CrCoAs2 (Pmc21)

CrCoAs2 was derived from CrFeAs2 (Pmc21; itself made from MnP by substitution) by replacing Fe by Co.

Method
We optimised the atoms and lattice with plane-wave PBEsol in VASP, keeping the symmetry. We then ran SCAN (VASP) on the result. For comparison we relaxed it with the machine-learned potential MACE-MPA-0.

Computing times, on virtual CPUs of a shared server
Method | k-points | One run
PBEsol (VASP) | 11×6×6 | 3.1 min on 6 CPUs
SCAN (VASP) | 11×6×6 | 8.6 min on 12 CPUs
MACE-MPA-0 | n/a | under 1 s on 1 CPU
One run is the wall time to compute the 8-atom cell from scratch, at fixed geometry with those k-points, plus any analysis of its bands, orbitals and charges, which differs between methods.

The density of states is a broadened average over interpolated bands, and can be 20% or more from the value at the Fermi level itself. The spins were started parallel, and another order may lie lower.

Structure
The crystal is orthorhombic (Pmc21). Its primitive cell in extended XYZ format, in Å:
8
Lattice="3.3703 0 0 0 5.9556 0 0 0 5.3954" pbc="T T T"
Cr 0 0.297 2.714
Cr 0 5.659 0.016
Co 1.685 2.659 2.675
Co 1.685 3.296 5.373
As 1.685 4.893 1.636
As 0 3.941 3.765
As 1.685 1.063 4.334
As 0 2.015 1.068

Properties
Formation energy (eV/atom): PBEsol gives −0.276, MACE-MPA-0 gives −0.207
Spin moment per atom (μB): PBEsol gives 0.37, SCAN gives 0.52
Volume per atom (Å³): PBEsol gives 13.54, MACE-MPA-0 gives 14.25
Bulk modulus (GPa): MACE-MPA-0 gives 113
Density of states at E_F (states/eV per atom): PBEsol gives 0.67, SCAN gives 0.35

It has no band gap in PBEsol, and the states at the Fermi level are mainly Cr d and Co d. Local-orbital PBE in the program CP2K has no result, as it failed a test of convergence.

Stability
At 0 K, MACE-MPA-0 finds no imaginary vibration in a supercell of 16 atoms.